Relaxed structures: ZrNbCN

Biaxial strain was applied to ZrNbCN in the (0001) plane. Positive strain is tensile. The atoms and the rest of the lattice relaxed, so that the only stress is the imposed one.

ZrNbCN (R3m), -1% biaxial strain in the (0001) plane, relaxed in PBEsol (VASP):
{"group": "R3m", "cell": {"a": 3.154, "c": 15.784}, "sites": [["C", "3a", 0, 0, 0.0033], ["N", "3a", 0, 0, 0.4973], ["Nb", "3a", 0, 0, 0.7475], ["Zr", "3a", 0, 0, 0.2518]]}

ZrNbCN (R3m), -1% biaxial strain in the (0001) plane, relaxed in PBE (CP2K):
{"group": "R3m", "cell": {"a": 3.191, "c": 15.984}, "sites": [["C", "3a", 0, 0, 0.0031], ["N", "3a", 0, 0, 0.4977], ["Nb", "3a", 0, 0, 0.7471], ["Zr", "3a", 0, 0, 0.2521]]}

ZrNbCN (R3m), +1% biaxial strain in the (0001) plane, relaxed in PBEsol (VASP):
{"group": "R3m", "cell": {"a": 3.217, "c": 15.549}, "sites": [["C", "3a", 0, 0, 0.0034], ["N", "3a", 0, 0, 0.4974], ["Nb", "3a", 0, 0, 0.7477], ["Zr", "3a", 0, 0, 0.2515]]}

ZrNbCN (R3m), +1% biaxial strain in the (0001) plane, relaxed in PBE (CP2K):
{"group": "R3m", "cell": {"a": 3.256, "c": 15.752}, "sites": [["C", "3a", 0, 0, 0.9968], ["N", "3a", 0, 0, 0.5022], ["Nb", "3a", 0, 0, 0.2528], ["Zr", "3a", 0, 0, 0.7482]]}

ZrNbCN (R3m), +2% biaxial strain in the (0001) plane, relaxed in PBEsol (VASP):
{"group": "R3m", "cell": {"a": 3.249, "c": 15.434}, "sites": [["C", "3a", 0, 0, 0.0034], ["N", "3a", 0, 0, 0.4974], ["Nb", "3a", 0, 0, 0.7478], ["Zr", "3a", 0, 0, 0.2513]]}

ZrNbCN (R3m), +2% biaxial strain in the (0001) plane, relaxed in PBE (Quantum ESPRESSO):
{"group": "R3m", "cell": {"a": 3.275, "c": 15.586}, "sites": [["C", "3a", 0, 0, 0.0032], ["N", "3a", 0, 0, 0.4977], ["Nb", "3a", 0, 0, 0.7473], ["Zr", "3a", 0, 0, 0.2517]]}

ZrNbCN (R3m), +2% biaxial strain in the (0001) plane, other dimensions held, relaxed in PBEsol (VASP):
{"group": "R3m", "cell": {"a": 3.249, "c": 15.665}, "sites": [["C", "3a", 0, 0, 0.0034], ["N", "3a", 0, 0, 0.4975], ["Nb", "3a", 0, 0, 0.7475], ["Zr", "3a", 0, 0, 0.2517]]}

ZrNbCN (R3m), +2% biaxial strain in the (0001) plane, other dimensions held, relaxed in PBE (CP2K):
{"group": "R3m", "cell": {"a": 3.288, "c": 15.871}, "sites": [["C", "3a", 0, 0, 0.0032], ["N", "3a", 0, 0, 0.4978], ["Nb", "3a", 0, 0, 0.7469], ["Zr", "3a", 0, 0, 0.252]]}
